Relaxed structures: MgCd3S2Se2

In MgCd3S2Se2, every Cd atom was replaced by Zn or Hg. Each began in the structure of MgCd3S2Se2, and the atoms and the lattice relaxed within its symmetry.

MgCd3S2Se2 (R3m), relaxed in SG4 (VASP):
{"group": "R3m", "cell": {"a": 4.181, "c": 41.052}, "sites": [["Cd", "3a", 0, 0, 0.5015], ["Cd", "3a", 0, 0, 0.7537], ["Cd", "3a", 0, 0, 0.9991], ["Mg", "3a", 0, 0, 0.2459], ["S", "3a", 0, 0, 0.5632], ["S", "3a", 0, 0, 0.8152], ["Se", "3a", 0, 0, 0.0631], ["Se", "3a", 0, 0, 0.3084]]}

MgCd3S2Se2 (R3m), relaxed in AM05 (VASP):
{"group": "R3m", "cell": {"a": 4.198, "c": 41.182}, "sites": [["Cd", "3a", 0, 0, 0.5013], ["Cd", "3a", 0, 0, 0.7535], ["Cd", "3a", 0, 0, 0.9991], ["Mg", "3a", 0, 0, 0.246], ["S", "3a", 0, 0, 0.5631], ["S", "3a", 0, 0, 0.815], ["Se", "3a", 0, 0, 0.0632], ["Se", "3a", 0, 0, 0.3087]]}

MgCd3S2Se2 (R3m), relaxed in r2SCAN+rVV10 (our DFT code):
{"group": "R3m", "cell": {"a": 4.186, "c": 41.199}, "sites": [["Cd", "3a", 0, 0, 0.5015], ["Cd", "3a", 0, 0, 0.7536], ["Cd", "3a", 0, 0, 0.9991], ["Mg", "3a", 0, 0, 0.2461], ["S", "3a", 0, 0, 0.5632], ["S", "3a", 0, 0, 0.815], ["Se", "3a", 0, 0, 0.063], ["Se", "3a", 0, 0, 0.3084]]}

MgCd3S2Se2 (R3m), relaxed in CAM-B3LYP+SOC (our DFT code):
{"group": "R3m", "cell": {"a": 4.214, "c": 41.426}, "sites": [["Cd", "3a", 0, 0, 0.5015], ["Cd", "3a", 0, 0, 0.7533], ["Cd", "3a", 0, 0, 0.999], ["Mg", "3a", 0, 0, 0.2465], ["S", "3a", 0, 0, 0.5633], ["S", "3a", 0, 0, 0.8149], ["Se", "3a", 0, 0, 0.063], ["Se", "3a", 0, 0, 0.3085]]}

MgCd3S2Se2 (R3m), relaxed in WC (SIESTA):
{"group": "R3m", "cell": {"a": 4.21, "c": 41.274}, "sites": [["Cd", "3a", 0, 0, 0.5012], ["Cd", "3a", 0, 0, 0.7538], ["Cd", "3a", 0, 0, 0.9993], ["Mg", "3a", 0, 0, 0.2457], ["S", "3a", 0, 0, 0.5629], ["S", "3a", 0, 0, 0.8152], ["Se", "3a", 0, 0, 0.0633], ["Se", "3a", 0, 0, 0.3086]]}

MgZn3S2Se2 (R3m), relaxed in r2SCAN (our DFT code):
{"group": "R3m", "cell": {"a": 3.957, "c": 38.826}, "sites": [["Mg", "3a", 0, 0, 0.7535], ["S", "3a", 0, 0, 0.1865], ["S", "3a", 0, 0, 0.4413], ["Se", "3a", 0, 0, 0.6871], ["Se", "3a", 0, 0, 0.9352], ["Zn", "3a", 0, 0, 0.2466], ["Zn", "3a", 0, 0, 0.5016], ["Zn", "3a", 0, 0, 0.9982]]}

MgZn3S2Se2 (R3m), relaxed in AM05 (VASP):
{"group": "R3m", "cell": {"a": 3.949, "c": 38.777}, "sites": [["Mg", "3a", 0, 0, 0.2465], ["S", "3a", 0, 0, 0.5584], ["S", "3a", 0, 0, 0.8134], ["Se", "3a", 0, 0, 0.0649], ["Se", "3a", 0, 0, 0.3132], ["Zn", "3a", 0, 0, 0.002], ["Zn", "3a", 0, 0, 0.4982], ["Zn", "3a", 0, 0, 0.7534]]}

MgZn3S2Se2 (R3m), relaxed in r2SCAN+rVV10 (our DFT code):
{"group": "R3m", "cell": {"a": 3.941, "c": 38.685}, "sites": [["Mg", "3a", 0, 0, 0.2465], ["S", "3a", 0, 0, 0.5586], ["S", "3a", 0, 0, 0.8135], ["Se", "3a", 0, 0, 0.0648], ["Se", "3a", 0, 0, 0.313], ["Zn", "3a", 0, 0, 0.0019], ["Zn", "3a", 0, 0, 0.4983], ["Zn", "3a", 0, 0, 0.7534]]}

MgZn3S2Se2 (R3m), relaxed in CAM-B3LYP+SOC (our DFT code):
{"group": "R3m", "cell": {"a": 3.975, "c": 39.011}, "sites": [["Mg", "3a", 0, 0, 0.2465], ["S", "3a", 0, 0, 0.5592], ["S", "3a", 0, 0, 0.8136], ["Se", "3a", 0, 0, 0.0646], ["Se", "3a", 0, 0, 0.3126], ["Zn", "3a", 0, 0, 0.0015], ["Zn", "3a", 0, 0, 0.4988], ["Zn", "3a", 0, 0, 0.7532]]}

MgZn3S2Se2 (R3m), relaxed in WC (SIESTA):
{"group": "R3m", "cell": {"a": 3.974, "c": 39.004}, "sites": [["Mg", "3a", 0, 0, 0.7537], ["S", "3a", 0, 0, 0.1864], ["S", "3a", 0, 0, 0.4416], ["Se", "3a", 0, 0, 0.6872], ["Se", "3a", 0, 0, 0.935], ["Zn", "3a", 0, 0, 0.2463], ["Zn", "3a", 0, 0, 0.5019], ["Zn", "3a", 0, 0, 0.9979]]}

MgHg3S2Se2 (R3m), relaxed in r2SCAN (our DFT code):
{"group": "R3m", "cell": {"a": 4.236, "c": 41.558}, "sites": [["Hg", "3a", 0, 0, 0.0012], ["Hg", "3a", 0, 0, 0.2465], ["Hg", "3a", 0, 0, 0.4981], ["Mg", "3a", 0, 0, 0.7543], ["S", "3a", 0, 0, 0.1848], ["S", "3a", 0, 0, 0.4358], ["Se", "3a", 0, 0, 0.6921], ["Se", "3a", 0, 0, 0.9373]]}

MgHg3S2Se2 (R3m), relaxed in SG4 (VASP):
{"group": "R3m", "cell": {"a": 4.216, "c": 41.2}, "sites": [["Hg", "3a", 0, 0, 0.0013], ["Hg", "3a", 0, 0, 0.2464], ["Hg", "3a", 0, 0, 0.4981], ["Mg", "3a", 0, 0, 0.7546], ["S", "3a", 0, 0, 0.1847], ["S", "3a", 0, 0, 0.4358], ["Se", "3a", 0, 0, 0.6919], ["Se", "3a", 0, 0, 0.9372]]}

MgHg3S2Se2 (R3m), relaxed in AM05 (VASP):
{"group": "R3m", "cell": {"a": 4.234, "c": 41.358}, "sites": [["Hg", "3a", 0, 0, 0.5018], ["Hg", "3a", 0, 0, 0.7534], ["Hg", "3a", 0, 0, 0.9987], ["Mg", "3a", 0, 0, 0.2456], ["S", "3a", 0, 0, 0.5641], ["S", "3a", 0, 0, 0.8152], ["Se", "3a", 0, 0, 0.0628], ["Se", "3a", 0, 0, 0.3084]]}

MgHg3S2Se2 (R3m), relaxed in r2SCAN+rVV10 (our DFT code):
{"group": "R3m", "cell": {"a": 4.213, "c": 41.358}, "sites": [["Hg", "3a", 0, 0, 0.5019], ["Hg", "3a", 0, 0, 0.7536], ["Hg", "3a", 0, 0, 0.9989], ["Mg", "3a", 0, 0, 0.2456], ["S", "3a", 0, 0, 0.5642], ["S", "3a", 0, 0, 0.8152], ["Se", "3a", 0, 0, 0.0627], ["Se", "3a", 0, 0, 0.3079]]}

MgHg3S2Se2 (R3m), relaxed in CAM-B3LYP+SOC (our DFT code):
{"group": "R3m", "cell": {"a": 4.233, "c": 41.452}, "sites": [["Hg", "3a", 0, 0, 0.0013], ["Hg", "3a", 0, 0, 0.2469], ["Hg", "3a", 0, 0, 0.4982], ["Mg", "3a", 0, 0, 0.7539], ["S", "3a", 0, 0, 0.1849], ["S", "3a", 0, 0, 0.436], ["Se", "3a", 0, 0, 0.6916], ["Se", "3a", 0, 0, 0.9371]]}

MgHg3S2Se2 (R3m), relaxed in WC (SIESTA):
{"group": "R3m", "cell": {"a": 4.254, "c": 41.567}, "sites": [["Hg", "3a", 0, 0, 0.5019], ["Hg", "3a", 0, 0, 0.7541], ["Hg", "3a", 0, 0, 0.9986], ["Mg", "3a", 0, 0, 0.2452], ["S", "3a", 0, 0, 0.564], ["S", "3a", 0, 0, 0.8156], ["Se", "3a", 0, 0, 0.0628], ["Se", "3a", 0, 0, 0.3079]]}

MgHg3S2Se2 (R3m), held on the lattice of MgCd3S2Se2, relaxed in r2SCAN (our DFT code):
{"group": "R3m", "cell": {"a": 4.206, "c": 41.372}, "sites": [["Hg", "3a", 0, 0, 0.0012], ["Hg", "3a", 0, 0, 0.2463], ["Hg", "3a", 0, 0, 0.4979], ["Mg", "3a", 0, 0, 0.7543], ["S", "3a", 0, 0, 0.1848], ["S", "3a", 0, 0, 0.4358], ["Se", "3a", 0, 0, 0.6923], ["Se", "3a", 0, 0, 0.9374]]}

MgHg3S2Se2 (R3m), held on the lattice of MgCd3S2Se2, relaxed in AM05 (VASP):
{"group": "R3m", "cell": {"a": 4.198, "c": 41.184}, "sites": [["Hg", "3a", 0, 0, 0.0012], ["Hg", "3a", 0, 0, 0.2464], ["Hg", "3a", 0, 0, 0.4981], ["Mg", "3a", 0, 0, 0.7545], ["S", "3a", 0, 0, 0.1848], ["S", "3a", 0, 0, 0.4359], ["Se", "3a", 0, 0, 0.6919], ["Se", "3a", 0, 0, 0.9373]]}

MgHg3S2Se2 (R3m), held on the lattice of MgCd3S2Se2, relaxed in r2SCAN+rVV10 (our DFT code):
{"group": "R3m", "cell": {"a": 4.186, "c": 41.199}, "sites": [["Hg", "3a", 0, 0, 0.0011], ["Hg", "3a", 0, 0, 0.2462], ["Hg", "3a", 0, 0, 0.498], ["Mg", "3a", 0, 0, 0.7544], ["S", "3a", 0, 0, 0.1848], ["S", "3a", 0, 0, 0.4358], ["Se", "3a", 0, 0, 0.6923], ["Se", "3a", 0, 0, 0.9374]]}

MgHg3S2Se2 (R3m), held on the lattice of MgCd3S2Se2, relaxed in CAM-B3LYP+SOC (our DFT code):
{"group": "R3m", "cell": {"a": 4.214, "c": 41.427}, "sites": [["Hg", "3a", 0, 0, 0.0012], ["Hg", "3a", 0, 0, 0.2468], ["Hg", "3a", 0, 0, 0.4981], ["Mg", "3a", 0, 0, 0.7539], ["S", "3a", 0, 0, 0.185], ["S", "3a", 0, 0, 0.4361], ["Se", "3a", 0, 0, 0.6918], ["Se", "3a", 0, 0, 0.9372]]}

MgHg3S2Se2 (R3m), held on the lattice of MgCd3S2Se2, relaxed in WC (SIESTA):
{"group": "R3m", "cell": {"a": 4.21, "c": 41.273}, "sites": [["Hg", "3a", 0, 0, 0.5021], ["Hg", "3a", 0, 0, 0.7543], ["Hg", "3a", 0, 0, 0.9985], ["Mg", "3a", 0, 0, 0.245], ["S", "3a", 0, 0, 0.5642], ["S", "3a", 0, 0, 0.8157], ["Se", "3a", 0, 0, 0.0627], ["Se", "3a", 0, 0, 0.3075]]}
